Relaxed structures: Hf2CN

Biaxial strain was applied to Hf2CN in the (001) plane. Positive strain is tensile. Indices refer to the conventional cell of the ordered crystal (C2). On the cubic axes of the simpler crystal in which C and N aren't told apart, (001) is of the type {111}. The atoms and the rest of the lattice relaxed, so that the only stress is the imposed one.

Hf2CN (C2), relaxed in SCAN (VASP):
{"group": "C2", "cell": {"a": 5.579, "b": 9.666, "c": 5.58, "beta": 109.5}, "sites": [["C", "2a", 0, 0.417, 0], ["C", "2b", 0, 0.5829, 0.5], ["C", "2b", 0, 0.9167, 0.5], ["Hf", "4c", 0.2478, 0.7511, 0.7495], ["Hf", "4c", 0.2481, 0.5808, 0.253], ["Hf", "4c", 0.2486, 0.4182, 0.7494], ["N", "2a", 0, 0.0821, 0], ["N", "2a", 0, 0.7503, 0], ["N", "2b", 0, 0.2508, 0.5]]}

Hf2CN (C2), +0.75% biaxial strain in the (001) plane, relaxed in PBE (Quantum ESPRESSO):
{"group": "C2", "cell": {"a": 5.677, "b": 9.832, "c": 5.618, "beta": 109.7}, "sites": [["C", "2a", 0, 0.4168, 0], ["C", "2b", 0, 0.583, 0.5], ["C", "2b", 0, 0.9168, 0.5], ["Hf", "4c", 0.2478, 0.7511, 0.7496], ["Hf", "4c", 0.248, 0.5808, 0.2528], ["Hf", "4c", 0.2486, 0.4182, 0.7495], ["N", "2a", 0, 0.0824, 0], ["N", "2a", 0, 0.7503, 0], ["N", "2b", 0, 0.2506, 0.5]]}

Hf2CN (C2), +1.5% biaxial strain in the (001) plane, relaxed in PBE (Quantum ESPRESSO):
{"group": "C2", "cell": {"a": 5.719, "b": 9.905, "c": 5.601, "beta": 109.91}, "sites": [["C", "2a", 0, 0.4168, 0], ["C", "2b", 0, 0.583, 0.5], ["C", "2b", 0, 0.9168, 0.5], ["Hf", "4c", 0.2477, 0.7512, 0.7497], ["Hf", "4c", 0.2477, 0.5806, 0.2528], ["Hf", "4c", 0.2485, 0.4183, 0.7496], ["N", "2a", 0, 0.0824, 0], ["N", "2a", 0, 0.7503, 0], ["N", "2b", 0, 0.2505, 0.5]]}

Hf2CN (C2), +2.25% biaxial strain in the (001) plane, relaxed in PBE (Quantum ESPRESSO):
{"group": "C2", "cell": {"a": 5.761, "b": 9.978, "c": 5.586, "beta": 110.11}, "sites": [["C", "2a", 0, 0.4167, 0], ["C", "2b", 0, 0.583, 0.5], ["C", "2b", 0, 0.9168, 0.5], ["Hf", "4c", 0.2475, 0.5804, 0.2529], ["Hf", "4c", 0.2476, 0.7513, 0.7498], ["Hf", "4c", 0.2485, 0.4184, 0.7497], ["N", "2a", 0, 0.0823, 0], ["N", "2a", 0, 0.7504, 0], ["N", "2b", 0, 0.2505, 0.5]]}

Hf2CN (C2), +2.25% biaxial strain in the (001) plane, relaxed in SCAN (VASP):
{"group": "C2", "cell": {"a": 5.704, "b": 9.882, "c": 5.532, "beta": 110.12}, "sites": [["C", "2a", 0, 0.4169, 0], ["C", "2b", 0, 0.5829, 0.5], ["C", "2b", 0, 0.9167, 0.5], ["Hf", "4c", 0.2471, 0.7515, 0.7499], ["Hf", "4c", 0.2472, 0.5801, 0.2532], ["Hf", "4c", 0.2482, 0.4186, 0.7498], ["N", "2a", 0, 0.082, 0], ["N", "2a", 0, 0.7505, 0], ["N", "2b", 0, 0.2507, 0.5]]}

Hf2CN (C2), +2.25% biaxial strain in the (001) plane, other dimensions held, relaxed in PBE (Quantum ESPRESSO):
{"group": "C2", "cell": {"a": 5.761, "b": 9.978, "c": 5.647, "beta": 109.9}, "sites": [["C", "2a", 0, 0.4168, 0], ["C", "2b", 0, 0.583, 0.5], ["C", "2b", 0, 0.9168, 0.5], ["Hf", "4c", 0.2474, 0.7514, 0.7496], ["Hf", "4c", 0.2475, 0.5803, 0.2532], ["Hf", "4c", 0.2483, 0.4185, 0.7496], ["N", "2a", 0, 0.0822, 0], ["N", "2a", 0, 0.7504, 0], ["N", "2b", 0, 0.2506, 0.5]]}
